Crystal record: FeCoPd (Imm2)

FeCoPd was derived from FeCoPt (Imm2; itself made from Co by substitution) by replacing Pt by Pd.

Structure relaxed by PBEsol in the program VASP.

Computing times, on virtual CPUs of a shared server
Method | k-points | One run
PBEsol (VASP) | 13×13×13 | 3.3 min on 1 CPU
revTPSS (VASP) | 13×13×13 | 42 min on 4 CPUs
One run is the wall time to compute the 3-atom cell from scratch, at fixed geometry with those k-points, plus any analysis of its bands, orbitals and charges, which differs between methods.

The plasma energy is the unscreened one, from the bands' slopes on the Fermi surface, which was sampled on a fine grid of its own, and not on the k-mesh. It is not the plasmon's energy, which is shifted by transitions between bands. Among metals that have been measured, Drude fits to optical data mostly come within 10% of such values for simple and noble metals. They are up to about 40% lower for transition metals and their compounds, and lower still for strongly correlated ones. The mean over directions is a root mean square. The spins were started parallel, and another order may lie lower.

Property | PBEsol
Formation energy (eV/atom) | 0.064
Spin moment per atom (μB) | 1.59
Volume per atom (Å³) | 12.30
Drude plasma energy (mean over directions), in eV | 5.73

It has no band gap in PBEsol, and the states at the Fermi level are mainly Co d and Fe d. The machine-learned potential SevenNet-l3i5 has no result, as it relaxes the crystal to another structure.

In PBEsol it is unstable against its elements.

Orthorhombic, Imm2 (No. 44), with a = 2.631 Å, b = 3.466 Å, c = 8.089 Å
Fe 2a (0, 0, 0.322)
Co 2a (0, 0, 0.678)
Pd 2a (0, 0, 0.000)